Sr2MgWO6 (P4/mcc)

Sr2MgWO6 was derived from Sr2MgWO6 (I4/m) by rearranging the Mg and W atoms into a pattern of space group P4/mcc.

VASP relaxed the cell in PBEsol, with PBE PAW potentials (O, Mg, Sr_sv, W_sv), a 520 eV cutoff, Gaussian smearing of 0.02 eV. That geometry also served for the hybrid HSE06@PBE (GPAW). A copy was also relaxed with the machine-learned potential PET-MAD-S 1.6.

Computing times, on virtual CPUs of a shared server
Method | k-points | One run
PBEsol (VASP) | 4×4×3 | not given
HSE06@PBE (GPAW) | 2×2×2 | 3.4 min on 4 CPUs
PET-MAD-S 1.6 | n/a | under 1 s on 1 CPU
One run is the wall time to compute the 20-atom cell from scratch, at fixed geometry with those k-points, plus any analysis of its bands, orbitals and charges, which differs between methods.

Spin-orbit coupling is left out of the properties listed below, though the crystal holds W.

Property | Method and value
Band gap (eV) | PBEsol gives 1.65, HSE06@PBE gives 3.31
Formation energy (eV/atom) | PBEsol gives −2.770
Volume per atom (Å³) | PBEsol gives 12.45, PET-MAD-S 1.6 gives 12.50

In PBEsol the gap is direct in this ordered cell; the valence edge is mainly O p; the conduction edge is mainly W d and O p.

A sample of this composition has been made, with a cell that fits I4/m (Achary et al., 2006).

At 0 K, PET-MAD-S 1.6 finds it unstable, with imaginary vibration at the zone centre (down to 127i cm⁻¹). In PBEsol another ordering, of space group I4/m, lies 99 meV/atom lower.

The crystal is tetragonal (P4/mcc). Its primitive cell in fractional coordinates:
a, b, c = 5.578, 5.578, 8.004 Å; α, β, γ = 90°, 90°, 90°
O 0 0 0.2582
O 0.5 0.5 0.7582
O 0 0 0.7582
O 0.5 0.5 0.2582
O 0.2214 0.3076 0.5082
O 0.6924 0.7786 0.0082
O 0.3076 0.7786 0.5082
O 0.7786 0.3076 0.0082
O 0.3076 0.2214 0.0082
O 0.7786 0.6924 0.5082
O 0.2214 0.6924 0.0082
O 0.6924 0.2214 0.5082
Mg 0 0 0.0082
Mg 0 0 0.5082
W 0.5 0.5 0.5082
W 0.5 0.5 0.0082
Sr 0.5 0 0.7582
Sr 0 0.5 0.2582
Sr 0 0.5 0.7582
Sr 0.5 0 0.2582